Relaxed structures: Hf3GeO8

In Hf3GeO8, one Ge atom in 4 was replaced by Si or Ga. All runs used one cell of 48 atoms, in which the atoms and the lattice relaxed.

Hf3GeO8 (I-42m), relaxed in r2SCAN+rVV10:
{"group": "I-42m", "cell": {"a": 4.974, "c": 10.403}, "sites": [["Ge", "2b", 0, 0, 0.5], ["Hf", "2a", 0, 0, 0], ["Hf", "4d", 0, 0.5, 0.25], ["O", "8i", 0.197, 0.197, 0.8406], ["O", "8i", 0.2148, 0.2148, 0.5892]]}

Si substituting for Ge in Hf3GeO8 (I-42m), 1 in 4, relaxed in r2SCAN:
{"group": "I-4m2", "cell": {"a": 7.032, "c": 20.864}, "sites": [["Ge", "2a", 0, 0, 0], ["Ge", "2c", 0, 0.5, 0.25], ["Ge", "2d", 0, 0.5, 0.75], ["Hf", "4e", 0, 0, 0.2501], ["Hf", "4f", 0, 0.5, 0.0006], ["Hf", "16j", 0.2497, 0.2503, 0.3754], ["O", "8i", 0, 0.1967, 0.1699], ["O", "8i", 0, 0.197, 0.6695], ["O", "8i", 0, 0.2022, 0.5418], ["O", "8i", 0, 0.214, 0.0446], ["O", "8i", 0, 0.2847, 0.2943], ["O", "8i", 0, 0.285, 0.7944], ["O", "8i", 0, 0.3061, 0.9207], ["O", "8i", 0, 0.308, 0.4192], ["Si", "2b", 0, 0, 0.5]]}

Si substituting for Ge in Hf3GeO8 (I-42m), 1 in 4, relaxed in PBEsol:
{"group": "I-4m2", "cell": {"a": 7.021, "c": 20.774}, "sites": [["Ge", "2a", 0, 0, 0], ["Ge", "2c", 0, 0.5, 0.25], ["Ge", "2d", 0, 0.5, 0.75], ["Hf", "4e", 0, 0, 0.2501], ["Hf", "4f", 0, 0.5, 0.0005], ["Hf", "16j", 0.2497, 0.2503, 0.3754], ["O", "8i", 0, 0.1977, 0.1705], ["O", "8i", 0, 0.1979, 0.6699], ["O", "8i", 0, 0.2034, 0.5423], ["O", "8i", 0, 0.215, 0.0453], ["O", "8i", 0, 0.2836, 0.295], ["O", "8i", 0, 0.2838, 0.7951], ["O", "8i", 0, 0.3051, 0.9212], ["O", "8i", 0, 0.3071, 0.4197], ["Si", "2b", 0, 0, 0.5]]}

Si substituting for Ge in Hf3GeO8 (I-42m), 1 in 4, relaxed in r2SCAN+rVV10:
{"group": "I-4m2", "cell": {"a": 7.018, "c": 20.79}, "sites": [["Ge", "2a", 0, 0, 0], ["Ge", "2c", 0, 0.5, 0.25], ["Ge", "2d", 0, 0.5, 0.75], ["Hf", "4e", 0, 0, 0.2501], ["Hf", "4f", 0, 0.5, 0.0006], ["Hf", "16j", 0.2497, 0.2503, 0.3754], ["O", "8i", 0, 0.197, 0.1702], ["O", "8i", 0, 0.1973, 0.6697], ["O", "8i", 0, 0.2023, 0.542], ["O", "8i", 0, 0.2139, 0.0449], ["O", "8i", 0, 0.2847, 0.2945], ["O", "8i", 0, 0.285, 0.7947], ["O", "8i", 0, 0.3057, 0.921], ["O", "8i", 0, 0.3077, 0.4195], ["Si", "2b", 0, 0, 0.5]]}

Si substituting for Ge in Hf3GeO8 (I-42m), 1 in 4, relaxed in HSE06:
{"group": "I-4m2", "cell": {"a": 7.032, "c": 20.836}, "sites": [["Ge", "2a", 0, 0, 0], ["Ge", "2c", 0, 0.5, 0.25], ["Ge", "2d", 0, 0.5, 0.75], ["Hf", "4e", 0, 0, 0.2501], ["Hf", "4f", 0, 0.5, 0.0006], ["Hf", "16j", 0.2496, 0.2503, 0.3754], ["O", "8i", 0, 0.1967, 0.1701], ["O", "8i", 0, 0.197, 0.6696], ["O", "8i", 0, 0.2019, 0.5419], ["O", "8i", 0, 0.2135, 0.0447], ["O", "8i", 0, 0.2852, 0.2944], ["O", "8i", 0, 0.2855, 0.7945], ["O", "8i", 0, 0.306, 0.9209], ["O", "8i", 0, 0.308, 0.4194], ["Si", "2b", 0, 0, 0.5]]}

Ga substituting for Ge in Hf3GeO8 (I-42m), 1 in 4, relaxed in r2SCAN:
{"group": "I-4m2", "cell": {"a": 7.064, "c": 20.842}, "sites": [["Ga", "2b", 0, 0, 0.5], ["Ge", "2a", 0, 0, 0], ["Ge", "2c", 0, 0.5, 0.25], ["Ge", "2d", 0, 0.5, 0.75], ["Hf", "4e", 0, 0, 0.2488], ["Hf", "4f", 0, 0.5, 0.5024], ["Hf", "16j", 0.2478, 0.2484, 0.6245], ["O", "8i", 0, 0.1958, 0.6714], ["O", "8i", 0, 0.197, 0.1695], ["O", "8i", 0, 0.2155, 0.0439], ["O", "8i", 0, 0.2231, 0.547], ["O", "8i", 0, 0.2857, 0.2944], ["O", "8i", 0, 0.2862, 0.7946], ["O", "8i", 0, 0.2972, 0.9194], ["O", "8i", 0, 0.3033, 0.4207]]}

Ga substituting for Ge in Hf3GeO8 (I-42m), 1 in 4, relaxed in PBEsol:
{"group": "I-4m2", "cell": {"a": 7.053, "c": 20.748}, "sites": [["Ga", "2b", 0, 0, 0.5], ["Ge", "2a", 0, 0, 0], ["Ge", "2c", 0, 0.5, 0.25], ["Ge", "2d", 0, 0.5, 0.75], ["Hf", "4e", 0, 0, 0.2487], ["Hf", "4f", 0, 0.5, 0.5024], ["Hf", "16j", 0.2477, 0.2483, 0.6244], ["O", "8i", 0, 0.1968, 0.672], ["O", "8i", 0, 0.198, 0.17], ["O", "8i", 0, 0.2166, 0.0446], ["O", "8i", 0, 0.2236, 0.5476], ["O", "8i", 0, 0.2845, 0.2951], ["O", "8i", 0, 0.2853, 0.7954], ["O", "8i", 0, 0.296, 0.9201], ["O", "8i", 0, 0.3027, 0.4212]]}

Ga substituting for Ge in Hf3GeO8 (I-42m), 1 in 4, relaxed in r2SCAN+rVV10:
{"group": "I-4m2", "cell": {"a": 7.05, "c": 20.764}, "sites": [["Ga", "2b", 0, 0, 0.5], ["Ge", "2a", 0, 0, 0], ["Ge", "2c", 0, 0.5, 0.25], ["Ge", "2d", 0, 0.5, 0.75], ["Hf", "4e", 0, 0, 0.2487], ["Hf", "4f", 0, 0.5, 0.5023], ["Hf", "16j", 0.2478, 0.2484, 0.6245], ["O", "8i", 0, 0.1962, 0.6717], ["O", "8i", 0, 0.1974, 0.1698], ["O", "8i", 0, 0.2155, 0.0442], ["O", "8i", 0, 0.223, 0.5472], ["O", "8i", 0, 0.2857, 0.2947], ["O", "8i", 0, 0.2863, 0.7949], ["O", "8i", 0, 0.2967, 0.9197], ["O", "8i", 0, 0.303, 0.421]]}

Ga substituting for Ge in Hf3GeO8 (I-42m), 1 in 4, relaxed in HSE06:
{"group": "I-4m2", "cell": {"a": 7.06, "c": 20.838}, "sites": [["Ga", "2b", 0, 0, 0.5], ["Ge", "2a", 0, 0, 0], ["Ge", "2c", 0, 0.5, 0.25], ["Ge", "2d", 0, 0.5, 0.75], ["Hf", "4e", 0, 0, 0.2488], ["Hf", "4f", 0, 0.5, 0.5023], ["Hf", "16j", 0.2477, 0.2487, 0.625], ["O", "8i", 0, 0.196, 0.6717], ["O", "8i", 0, 0.1971, 0.1698], ["O", "8i", 0, 0.2149, 0.0441], ["O", "8i", 0, 0.2228, 0.5473], ["O", "8i", 0, 0.2863, 0.2946], ["O", "8i", 0, 0.2868, 0.7949], ["O", "8i", 0, 0.2972, 0.9197], ["O", "8i", 0, 0.3034, 0.4209]]}
